Computed properties of LaAmI6 (P-6)

This crystal was modelled from AmCl3 (P63/m) by replacing Cl by I, then making a 1 + 1 superlattice of Am and La (0001) planes.

PBEsol: plane-wave DFT (our DFT code), gave the structure
BLYP+U+SOC: plane-wave DFT (VASP; U = 4 eV on Am f), at the PBEsol geometry

Computing times, on virtual CPUs of a shared AMD EPYC server
Method | k-points | One run
PBEsol (our DFT code) | 9×5×5 | 3.4 min on 2 CPUs
BLYP+U+SOC (VASP) | 9×5×5 | not given
r2SCAN (our DFT code) | 9×5×5 | 69 s on 12 CPUs
v2-sregTM (VASP) | 9×5×5 | not given
HISS (our DFT code) | 5×3×3 | 11 min on 6 CPUs
HSE06 (our DFT code) | 9×5×5 | 19 min on 16 CPUs
One run is the wall time to compute the 8-atom cell from scratch, at fixed geometry with those k-points, plus any analysis of its bands, orbitals and charges, which differs between methods.

The formation energy's elemental references include fcc Am and the I2 molecule. Spin-orbit coupling leaves real trivalent Am with no net moment, so Am's spin moment doesn't compare with a measured moment. A false metallic state tends to favour parallel spins. Real UO2, for one, is an antiferromagnet, and NpO2 and PuO2 have no ordered moment. Spin-orbit coupling is strong in a 5f shell, and a method leaves it out unless its name or settings say otherwise. Spin-orbit coupling splits 5f bands by about 1 eV, so the gaps, masses and densities of states of a method without it are rough. PBEsol: Without a Hubbard U, the 5f levels lie too near the Fermi level, and PBEsol's volumes for magnetic 5f compounds are typically 4 to 5% below the measured ones. BLYP+U+SOC: A partly filled 5f shell can settle in one of several states, which need not be the lowest, nor the same in every cell. Bulk LaAmI6 (1 + 1 superlattice) was computed with parallel spins. At its relaxed geometry under PBEsol, the lower of two antiparallel starts ends within 15 meV per magnetic atom, so the true order is left open.

{"space_group": "P-6 (No. 174)", "abc_angstrom": [8.706, 8.706, 4.516], "angles": [90, 90, 120], "sites": [["I", "3k", 0.3913, 0.3036, 0.5], ["I", "3j", 0.0854, 0.3806, 0], ["La", "1d", 0.3333, 0.6667, 0.5], ["Am", "1e", 0.6667, 0.3333, 0]]}

Property | Method and value
Band gap (eV) | BLYP+U+SOC gives 0.21
Formation energy (eV/atom) | PBEsol gives −1.583
Spin moment per atom (μB) | PBEsol gives 0.75, BLYP+U+SOC gives 0.68
Volume per atom (Å³) | PBEsol gives 37.05

r2SCAN in our DFT code disagrees on the volume per atom, giving 40.28 Å³.